Orthorhombic BaPr2Mn2O7 from first principles

The starting structure is that of BaTb2Mn2O7 (C2/m), with Tb replaced by Pr.

Method
VASP relaxed the atoms and the lattice in PBE+U, with PBE PAW potentials (O, Mn_pv, Ba_sv_GW, Pr_3), a 520 eV cutoff, Gaussian smearing of 0.05 eV, U = 3.9 eV on Mn d and 4×4×4 k-points along the computed cell's own vectors. r2SCAN was run once at that geometry, with no U, from the same starting spins. The spins are collinear and spin–orbit coupling is left out, so no moment has an orbital part. An atom's moment is the part within a sphere round it, so the atoms' moments needn't add up to the cell's. In a test, such moments on V to Ni lay typically 0.2 to 0.4 μB from measured ordered moments. In a test, a search of spin orders like the one below ended with antiparallel spins for three in four known antiferromagnets, and with parallel ones for seven in eight ferromagnets.

Computing times, on virtual CPUs of a shared server
Method | k-points | Work | Runs | Total CPU time
PBE+U (VASP) | 4×4×4 | 1 cell of 24 atoms, relaxed | 5 | 6.9 h
r2SCAN (VASP) | 4×4×4 | 1 cell of 24 atoms, fixed geometry | 1 | 2.7 h
A total includes any relaxation, mostly from another method's geometry, and further runs for band edges, spin states, other properties or references, whose cells and meshes can differ.

The 4f electrons of Pr are frozen in the core, as in Pr³⁺, so no computed moment includes theirs. By Hund's rules the free ion has 3.2 μB, from spin and orbit together, and a crystal's field can lower that. In a metal, r2SCAN tends to overstate moments. The PBE+U formation energy is against the pure elements, each relaxed by the same method but with no U on Mn. It includes the fitted corrections of Wang et al. (2021) that the Materials Project uses: −0.687 eV for each O and −1.668 eV for each Mn. In a test on known compounds, such values lay typically 0.05 eV per atom from measured enthalpies, and over 0.18 in one case of ten. It doesn't show whether the crystal is stable against other compounds.

Results
Property | Method and value
Net spin moment of the 24-atom cell, without the 4f electrons of Pr | PBE+U gives 16.00 μB, r2SCAN gives 16.00 μB
Formation energy | PBE+U gives −2.973 eV/atom
Volume | PBE+U gives 13.67 Å³ per atom

In PBE+U the state given has parallel spins, and no gap or one of under 0.1 eV. Its spins started with sizes of 5 μB on Mn. The crystal was first relaxed from a start with parallel spins, and two other patterns of signs were then tried at that geometry. The first state is the one given. The nearest other had antiparallel spins that cancel, and lay 116 meV per atom of Mn above it. An order that wasn't tried may lie lower. The relaxation kept the symmetry of the atoms and their starting spins. Any distortions of under 0.02 Å were then averaged out. The crystal started in the space group C2/m and ended in Cmcm.

Structure
The crystal is orthorhombic, Cmcm (No. 63), with a = 20.715 Å, b = 5.662 Å, c = 5.593 Å. These and the sites are of the conventional cell, and the computed one has 24 atoms.

Element | Site | Position | Spin moment in PBE+U, without the 4f electrons of Pr (μB) | Spin moment in r2SCAN, without the 4f electrons of Pr (μB)
O | 8e | 0.1140, 0, 0 | −0.04 | 0.02
O | 8e | 0.3982, 0, 0 | −0.04 | 0.01
O | 8g | 0.2934, 0.1989, 1/4 | −0.01 | 0.01
O | 4c | 0, 0.2273, 3/4 | −0.05 | 0.02
Mn | 8g | 0.4005, 0.2530, 1/4 | 3.99 | 3.80
Ba | 4c | 0, 0.2564, 1/4 | 0.00 | 0.00
Pr | 8g | 0.1822, 0.2678, 1/4 | 0.01 | 0.01